Relaxed structures: In3GaN4

The crystal structure of In3GaN4 was changed from Pm to P3m1 or P63mc. The composition was held, and the atoms and the lattice relaxed within each structure's symmetry.

In3GaN4 (Pm), relaxed in PBE (Quantum ESPRESSO):
{"group": "Pm", "cell": {"a": 5.647, "b": 3.477, "c": 6.054, "beta": 90.07}, "sites": [["Ga", "1b", 0.5026, 0.5, 0.8354], ["In", "1a", 0.0004, 0, 0.6727], ["In", "1a", 0.5009, 0, 0.3342], ["In", "1b", 0.0013, 0.5, 0.1594], ["N", "1a", 0.3914, 0, 0.6865], ["N", "1a", 0.8848, 0, 0.3353], ["N", "1b", 0.3868, 0.5, 0.1449], ["N", "1b", 0.8517, 0.5, 0.8316]]}

In3GaN4 (P3m1), relaxed in PBE (Quantum ESPRESSO):
{"group": "P3m1", "cell": {"a": 3.486, "c": 11.351}, "sites": [["Ga", "1a", 0, 0, 0.2466], ["In", "1a", 0, 0, 0.7495], ["In", "1b", "1/3", "2/3", 0.0086], ["In", "1b", "1/3", "2/3", 0.4903], ["N", "1a", 0, 0, 0.0745], ["N", "1a", 0, 0, 0.5579], ["N", "1b", "1/3", "2/3", 0.2965], ["N", "1b", "1/3", "2/3", 0.8169]]}

In3GaN4 (P63mc), relaxed in PBE (Quantum ESPRESSO):
{"group": "P6_3mc", "cell": {"a": 6.966, "c": 5.645}, "sites": [["Ga", "2b", "1/3", "2/3", 0.9996], ["In", "6c", 0.1695, 0.3389, 0.4982], ["N", "2b", "1/3", "2/3", 0.3481], ["N", "6c", 0.1766, 0.3533, 0.8859]]}
